Relaxed structures: Y6ScInN8

In Y6ScInN8, every In atom was replaced by Al or Ga. Each began in the structure of Y6ScInN8, and the atoms and the lattice relaxed within its symmetry.

Y6ScInN8 (R-3m), relaxed in r2SCAN (VASP):
{"group": "R-3m", "cell": {"a": 3.42, "c": 66.333}, "sites": [["In", "3b", 0, 0, 0.5], ["N", "6c", 0, 0, 0.0619], ["N", "6c", 0, 0, 0.1867], ["N", "6c", 0, 0, 0.3141], ["N", "6c", 0, 0, 0.4381], ["Sc", "3a", 0, 0, 0], ["Y", "6c", 0, 0, 0.1263], ["Y", "6c", 0, 0, 0.25], ["Y", "6c", 0, 0, 0.3738]]}

Y6ScInN8 (R-3m), relaxed in LAK (VASP):
{"group": "R-3m", "cell": {"a": 3.448, "c": 66.938}, "sites": [["In", "3b", 0, 0, 0.5], ["N", "6c", 0, 0, 0.0618], ["N", "6c", 0, 0, 0.1867], ["N", "6c", 0, 0, 0.3142], ["N", "6c", 0, 0, 0.438], ["Sc", "3a", 0, 0, 0], ["Y", "6c", 0, 0, 0.1261], ["Y", "6c", 0, 0, 0.2501], ["Y", "6c", 0, 0, 0.3737]]}
